Relaxed structures: CaLa5

Films of CaLa5 with (110) faces were cut to different thicknesses. Each has the bulk's composition, and bare surfaces. The in-plane lattice was held at the bulk's, and all atoms relaxed.

The (110) surface of CaLa5 (P4/mmm), 5.1 Å film, relaxed in r2SCAN:
12
Lattice="16.2319 0 0 0 5.3044 0 0 0 15.572" pbc="T T F"
Ca 0 2.652 6.32
La 5.575 2.652 6.418
La 10.657 2.652 6.418
La 8.116 0 6.646
La 2.855 0 6.815
La 13.377 0 6.815
La 2.855 2.652 8.757
La 13.377 2.652 8.757
La 8.116 2.652 8.926
La 5.575 0 9.154
La 10.657 0 9.154
Ca 0 0 9.252

The (110) surface of CaLa5 (P4/mmm), 5.1 Å film, relaxed in PBEsol:
12
Lattice="15.8001 0 0 0 5.1496 0 0 0 15.572" pbc="T T F"
Ca 0 2.575 6.333
La 5.457 2.575 6.419
La 10.344 2.575 6.419
La 7.9 0 6.673
La 2.819 0 6.847
La 12.981 0 6.847
La 2.819 2.575 8.725
La 12.981 2.575 8.725
La 7.9 2.575 8.899
Ca 0 0 9.239
La 5.457 0 9.153
La 10.344 0 9.153

The (110) surface of CaLa5 (P4/mmm), 7.7 Å film, relaxed in r2SCAN:
18
Lattice="16.2319 0 0 0 5.3044 0 0 0 18.1439" pbc="T T F"
Ca 0 2.652 6.324
La 2.896 0 6.749
La 8.116 0 6.715
La 13.336 0 6.749
La 5.511 2.652 6.714
La 10.721 2.652 6.714
Ca 0 0 9.072
La 5.517 0 9.072
La 10.715 0 9.072
La 3.01 2.652 9.072
La 8.116 2.652 9.072
La 13.222 2.652 9.072
La 2.896 0 11.394
La 8.116 0 11.429
La 13.336 0 11.394
La 5.511 2.652 11.43
La 10.721 2.652 11.43
Ca 0 2.652 11.82

The (110) surface of CaLa5 (P4/mmm), 7.7 Å film, relaxed in PBEsol:
18
Lattice="15.8001 0 0 0 5.1496 0 0 0 18.1439" pbc="T T F"
Ca 0 2.575 6.341
La 2.837 0 6.782
La 7.9 0 6.765
La 12.963 0 6.782
La 5.351 2.575 6.769
La 10.449 2.575 6.769
Ca 0 0 9.072
La 5.352 0 9.072
La 10.448 0 9.072
La 2.896 2.575 9.072
La 7.9 2.575 9.072
La 12.904 2.575 9.072
La 2.837 0 11.362
La 7.9 0 11.379
La 12.963 0 11.362
La 5.351 2.575 11.375
La 10.449 2.575 11.375
Ca 0 2.575 11.803

The (110) surface of CaLa5 (P4/mmm), 10.3 Å film, relaxed in r2SCAN:
24
Lattice="16.2319 0 0 0 5.3044 0 0 0 20.7159" pbc="T T F"
Ca 0 2.652 6.238
La 8.116 0 6.444
La 2.994 0 6.528
La 13.238 0 6.528
La 5.484 2.652 6.646
La 10.748 2.652 6.646
Ca 0 0 8.969
La 8.116 2.652 9.011
La 5.468 0 9.107
La 10.763 0 9.107
La 2.932 2.652 9.074
La 13.3 2.652 9.074
La 2.932 0 11.642
La 13.3 0 11.642
La 5.468 2.652 11.609
La 10.763 2.652 11.609
La 8.116 0 11.705
Ca 0 2.652 11.747
La 5.484 0 14.07
La 10.748 0 14.07
La 2.994 2.652 14.188
La 13.238 2.652 14.188
La 8.116 2.652 14.272
Ca 0 0 14.478

The (110) surface of CaLa5 (P4/mmm), 10.3 Å film, relaxed in PBEsol:
24
Lattice="15.8001 0 0 0 5.1496 0 0 0 20.7159" pbc="T T F"
Ca 0 2.575 6.312
La 2.937 0 6.626
La 7.9 0 6.599
La 12.863 0 6.626
La 5.34 2.575 6.738
La 10.46 2.575 6.738
Ca 0 0 8.995
La 2.865 2.575 9.11
La 7.9 2.575 9.124
La 12.935 2.575 9.11
La 5.343 0 9.166
La 10.457 0 9.166
La 5.343 2.575 11.55
La 10.457 2.575 11.55
La 2.865 0 11.606
La 7.9 0 11.592
La 12.935 0 11.606
Ca 0 2.575 11.721
La 5.34 0 13.978
La 10.46 0 13.978
La 2.937 2.575 14.09
La 7.9 2.575 14.117
La 12.863 2.575 14.09
Ca 0 0 14.404
